Relaxed structures: Ge3SSe3Te2

Biaxial strain was applied to Ge3SSe3Te2 in the (0001) plane. Positive strain is tensile. The atoms and the rest of the lattice relaxed, so that the only stress is the imposed one.

Ge3SSe3Te2 (P3m1), -1.2% biaxial strain in the (0001) plane, relaxed in r2SCAN+D3(BJ) (VASP):
{"group": "P3m1", "cell": {"a": 3.567, "c": 19.223}, "sites": [["Ge", "1b", "1/3", "2/3", 0.3281], ["Ge", "1b", "1/3", "2/3", 0.6799], ["Ge", "1b", "1/3", "2/3", 0.9898], ["S", "1a", 0, 0, 0.2575], ["Se", "1a", 0, 0, 0.9133], ["Se", "1c", "2/3", "1/3", 0.4058], ["Se", "1c", "2/3", "1/3", 0.7563], ["Te", "1a", 0, 0, 0.5776], ["Te", "1c", "2/3", "1/3", 0.0917]]}

Ge3SSe3Te2 (P3m1), -1.2% biaxial strain in the (0001) plane, relaxed in rev-vdW-DF2 (VASP):
{"group": "P3m1", "cell": {"a": 3.548, "c": 19.397}, "sites": [["Ge", "1b", "1/3", "2/3", 0.3281], ["Ge", "1b", "1/3", "2/3", 0.6821], ["Ge", "1b", "1/3", "2/3", 0.9874], ["S", "1a", 0, 0, 0.256], ["Se", "1a", 0, 0, 0.9101], ["Se", "1c", "2/3", "1/3", 0.4079], ["Se", "1c", "2/3", "1/3", 0.7593], ["Te", "1a", 0, 0, 0.5663], ["Te", "1c", "2/3", "1/3", 0.1029]]}

Ge3SSe3Te2 (P3m1), -2.4% biaxial strain in the (0001) plane, relaxed in r2SCAN+D3(BJ) (VASP):
{"group": "P3m1", "cell": {"a": 3.524, "c": 19.34}, "sites": [["Ge", "1b", "1/3", "2/3", 0.3283], ["Ge", "1b", "1/3", "2/3", 0.6797], ["Ge", "1b", "1/3", "2/3", 0.9897], ["S", "1a", 0, 0, 0.2576], ["Se", "1a", 0, 0, 0.9131], ["Se", "1c", "2/3", "1/3", 0.4062], ["Se", "1c", "2/3", "1/3", 0.7562], ["Te", "1a", 0, 0, 0.5767], ["Te", "1c", "2/3", "1/3", 0.0924]]}

Ge3SSe3Te2 (P3m1), -2.4% biaxial strain in the (0001) plane, relaxed in rev-vdW-DF2 (VASP):
{"group": "P3m1", "cell": {"a": 3.505, "c": 19.556}, "sites": [["Ge", "1b", "1/3", "2/3", 0.328], ["Ge", "1b", "1/3", "2/3", 0.6825], ["Ge", "1b", "1/3", "2/3", 0.9871], ["S", "1a", 0, 0, 0.256], ["Se", "1a", 0, 0, 0.9099], ["Se", "1c", "2/3", "1/3", 0.4077], ["Se", "1c", "2/3", "1/3", 0.7597], ["Te", "1a", 0, 0, 0.565], ["Te", "1c", "2/3", "1/3", 0.1041]]}

Ge3SSe3Te2 (P3m1), -3.6% biaxial strain in the (0001) plane, relaxed in r2SCAN+D3(BJ) (VASP):
{"group": "P3m1", "cell": {"a": 3.481, "c": 19.704}, "sites": [["Ge", "1b", "1/3", "2/3", 0.3286], ["Ge", "1b", "1/3", "2/3", 0.6802], ["Ge", "1b", "1/3", "2/3", 0.9887], ["S", "1a", 0, 0, 0.2587], ["Se", "1a", 0, 0, 0.9136], ["Se", "1c", "2/3", "1/3", 0.4055], ["Se", "1c", "2/3", "1/3", 0.7553], ["Te", "1a", 0, 0, 0.5716], ["Te", "1c", "2/3", "1/3", 0.0976]]}

Ge3SSe3Te2 (P3m1), -3.6% biaxial strain in the (0001) plane, relaxed in rev-vdW-DF2 (VASP):
{"group": "P3m1", "cell": {"a": 3.462, "c": 19.694}, "sites": [["Ge", "1b", "1/3", "2/3", 0.328], ["Ge", "1b", "1/3", "2/3", 0.6824], ["Ge", "1b", "1/3", "2/3", 0.9872], ["S", "1a", 0, 0, 0.2561], ["Se", "1a", 0, 0, 0.9099], ["Se", "1c", "2/3", "1/3", 0.4076], ["Se", "1c", "2/3", "1/3", 0.7596], ["Te", "1a", 0, 0, 0.5637], ["Te", "1c", "2/3", "1/3", 0.1054]]}

Ge3SSe3Te2 (P3m1), -3.6% biaxial strain in the (0001) plane, other dimensions held, relaxed in r2SCAN+D3(BJ) (VASP):
{"group": "P3m1", "cell": {"a": 3.481, "c": 19.051}, "sites": [["Ge", "1b", "1/3", "2/3", 0.3282], ["Ge", "1b", "1/3", "2/3", 0.68], ["Ge", "1b", "1/3", "2/3", 0.9894], ["S", "1a", 0, 0, 0.2561], ["Se", "1a", 0, 0, 0.9114], ["Se", "1c", "2/3", "1/3", 0.4077], ["Se", "1c", "2/3", "1/3", 0.758], ["Te", "1a", 0, 0, 0.5734], ["Te", "1c", "2/3", "1/3", 0.0958]]}

Ge3SSe3Te2 (P3m1), -3.6% biaxial strain in the (0001) plane, other dimensions held, relaxed in rev-vdW-DF2 (VASP):
{"group": "P3m1", "cell": {"a": 3.462, "c": 19.162}, "sites": [["Ge", "1b", "1/3", "2/3", 0.3283], ["Ge", "1b", "1/3", "2/3", 0.6822], ["Ge", "1b", "1/3", "2/3", 0.987], ["S", "1a", 0, 0, 0.2545], ["Se", "1a", 0, 0, 0.9076], ["Se", "1c", "2/3", "1/3", 0.4103], ["Se", "1c", "2/3", "1/3", 0.7615], ["Te", "1a", 0, 0, 0.5623], ["Te", "1c", "2/3", "1/3", 0.1064]]}
